Relaxed structures: WMo14Al

One point defect at a time was put into WMo14Al: Mo vacancy (site 1 of 5); O interstitial. The perfect cell has 32 atoms. Its lattice was held, and the atoms relaxed.

WMo14Al (P4/mmm), relaxed in r2SCAN:
{"group": "P4/mmm", "cell": {"a": 6.292, "c": 6.296}, "sites": [["Al", "1c", 0.5, 0.5, 0], ["Mo", "1b", 0, 0, 0.5], ["Mo", "1d", 0.5, 0.5, 0.5], ["Mo", "2e", 0, 0.5, 0.5], ["Mo", "2f", 0, 0.5, 0], ["Mo", "8r", 0.2482, 0.2482, 0.2521], ["W", "1a", 0, 0, 0]]}

WMo14Al (P4/mmm), relaxed in PBEsol:
{"group": "P4/mmm", "cell": {"a": 6.252, "c": 6.254}, "sites": [["Al", "1c", 0.5, 0.5, 0], ["Mo", "1b", 0, 0, 0.5], ["Mo", "1d", 0.5, 0.5, 0.5], ["Mo", "2e", 0, 0.5, 0.5], ["Mo", "2f", 0, 0.5, 0], ["Mo", "8r", 0.2484, 0.2484, 0.2521], ["W", "1a", 0, 0, 0]]}

A neutral Mo vacancy (site 1 of 5) in WMo14Al (P4/mmm), 32-atom cell, relaxed in r2SCAN:
{"group": "I4/mmm", "cell": {"a": 8.898, "c": 12.591}, "sites": [["Al", "4d", 0, 0.5, 0.25], ["Mo", "2b", 0, 0, 0.5], ["Mo", "4c", 0, 0.5, 0], ["Mo", "8f", 0.25, 0.25, 0.25], ["Mo", "8h", 0.2491, 0.2491, 0], ["Mo", "16n", 0, 0.2441, 0.1219], ["Mo", "16n", 0, 0.2493, 0.3755], ["W", "4e", 0, 0, 0.2493]]}

A neutral Mo vacancy (site 1 of 5) in WMo14Al (P4/mmm), 32-atom cell, relaxed in PBEsol:
{"group": "I4/mmm", "cell": {"a": 8.842, "c": 12.509}, "sites": [["Al", "4d", 0, 0.5, 0.25], ["Mo", "2b", 0, 0, 0.5], ["Mo", "4c", 0, 0.5, 0], ["Mo", "8f", 0.25, 0.25, 0.25], ["Mo", "8h", 0.2493, 0.2493, 0], ["Mo", "16n", 0, 0.2442, 0.1218], ["Mo", "16n", 0, 0.2492, 0.3756], ["W", "4e", 0, 0, 0.2494]]}

A neutral O interstitial in WMo14Al (P4/mmm), 32-atom cell, relaxed in r2SCAN:
33
Lattice="-6.2919 6.2919 0 -6.2919 -6.2919 0 6.2919 0 6.2956" pbc="T T T"
Al -9.438 -3.135 0
O -3.147 -1.741 0.001
Mo -9.438 -0.083 0
W -6.295 -0.036 0
Mo -3.146 0.254 0
Al -9.438 2.757 0
Mo -6.277 3.097 0
W -6.289 6.256 0
Mo -4.744 -4.783 1.603
Mo -7.844 -1.609 1.597
Mo -4.727 -1.628 1.579
Mo -1.566 -1.628 1.578
Mo -7.839 1.508 1.602
Mo -4.739 1.544 1.595
Mo -1.553 1.544 1.595
Mo -4.74 4.683 1.597
Mo -6.292 -0.051 3.148
Mo 0 -0.051 3.148
Mo -3.146 -0.035 3.15
Mo -6.292 3.134 3.148
Mo -3.146 3.097 3.134
Mo 0 3.134 3.148
Mo -3.146 6.256 3.145
Mo -3.146 -3.195 3.162
Mo -1.553 -4.747 4.7
Mo -4.74 -1.608 4.699
Mo -1.552 -1.609 4.698
Mo 1.566 -1.628 4.717
Mo -4.745 1.509 4.694
Mo -1.547 1.508 4.693
Mo 1.553 1.544 4.701
Mo -1.565 4.664 4.717
Mo -0.015 -3.194 6.295

A neutral O interstitial in WMo14Al (P4/mmm), 32-atom cell, relaxed in PBEsol:
33
Lattice="-6.2519 6.2519 0 -6.2519 -6.2519 0 6.2519 0 6.2545" pbc="T T T"
Mo -6.264 -3.173 0
Al -9.378 -3.117 0
O -3.127 -1.724 0.002
Mo -9.378 -0.086 0
W -6.252 -0.034 0
Mo -3.126 0.254 0
Al -9.378 2.728 0
Mo -6.239 3.079 0
W -6.252 6.218 0
Mo -4.716 -4.754 1.594
Mo -7.794 -1.598 1.587
Mo -4.693 -1.618 1.566
Mo -1.559 -1.619 1.566
Mo -7.788 1.498 1.594
Mo -4.711 1.537 1.587
Mo -1.541 1.537 1.587
Mo -4.709 4.654 1.587
Mo -3.126 -3.172 3.139
Mo -6.252 -0.053 3.127
Mo 0 -0.053 3.127
Mo -3.126 -0.033 3.127
Mo -6.252 3.113 3.127
Mo -3.126 3.08 3.116
Mo 0 3.112 3.127
Mo -3.126 6.219 3.127
Mo -1.541 -4.714 4.667
Mo -4.71 -1.598 4.668
Mo -1.542 -1.598 4.668
Mo 1.559 -1.618 4.689
Mo -4.716 1.498 4.661
Mo -1.536 1.498 4.661
Mo 1.541 1.537 4.667
Mo -1.559 4.634 4.689
